Computed properties of Hf3NbN4 (Pmmm)

Hf3NbN4 was modelled from Hf3TiN4 (Pmmm; itself made from HfN by substitution) by replacing Ti by Nb.

Our DFT code relaxed the cell in r2SCAN, with our DFT code's soft PAW datasets, plane waves to 500 eV, Gaussian smearing of 0.1 eV. A copy was also relaxed with PBEsol (our DFT code), the machine-learned potential MACE-MPA-0 and BLYP (VASP).

Computing times, on virtual CPUs of a shared AMD EPYC server
Method | k-points | One run
r2SCAN (our DFT code) | 11×8×6 | 70 s on 1 CPU
PBEsol (our DFT code) | 11×8×6 | 44 s on 1 CPU
BLYP (VASP) | 11×8×6 | not given
r2SCAN+rVV10 (our DFT code) | 11×8×6 | 48 s on 1 CPU
HSE06 (our DFT code) | 9×7×5 | 51 s on 4 CPUs
MACE-MPA-0 | n/a | under 1 s on 1 CPU
PBEsol+DMFT (w2dynamics) | 12×8×6 | not given
One run is the wall time to compute the 8-atom cell from scratch, at fixed geometry with those k-points, plus any analysis of its bands, orbitals and charges, which differs between methods. DMFT's k-points and times are for primitive cells, which can have fewer atoms, and one run covers its bands and all the iterations of its loop.

The density of states is a broadened average over interpolated bands, and can be 20% or more from the value at the Fermi level itself.

The crystal is orthorhombic (Pmmm). Its primitive cell in extended XYZ format, in Å:
8
Lattice="3.1783 0 0 0 4.5021 0 0 0 6.3746" pbc="T T T"
N 0 2.251 0
N 1.589 0 4.73
N 0 2.251 3.187
N 1.589 0 1.645
Nb 0 0 0
Hf 1.589 2.251 4.831
Hf 0 0 3.187
Hf 1.589 2.251 1.543

Formation energy (eV/atom): r2SCAN gives −1.708, PBEsol gives −1.710, MACE-MPA-0 gives −1.623, BLYP gives −1.487
Volume per atom (Å³): r2SCAN gives 11.40, PBEsol gives 11.19, MACE-MPA-0 gives 11.56, BLYP gives 11.95
Bulk modulus (GPa): PBEsol gives 292, MACE-MPA-0 gives 273
Density of states at E_F (states/eV per atom): r2SCAN gives 0.31, PBEsol gives 0.31, BLYP gives 0.35
Shear modulus (GPa): PBEsol gives 167, MACE-MPA-0 gives 114
Debye temperature from elasticity (K): PBEsol gives 536, MACE-MPA-0 gives 449

It has no band gap in r2SCAN, and the states at the Fermi level are mainly Hf d and Nb d. It has none in HSE06 either. Dynamical mean-field theory (PBEsol+DMFT in w2dynamics; U = 3.1 eV and J = 0.48 eV on Nb d; a static U of 6 eV on N p) describes the paramagnet at 600 K. Such results depend on U and J, and some true Mott insulators stay metals. The paramagnet is a Fermi liquid. It has a mass enhancement of 1.1 and no large unscreened d moment.

At 0 K, PBEsol finds an imaginary vibration in a supercell of 192 atoms, which may only come from too few k-points.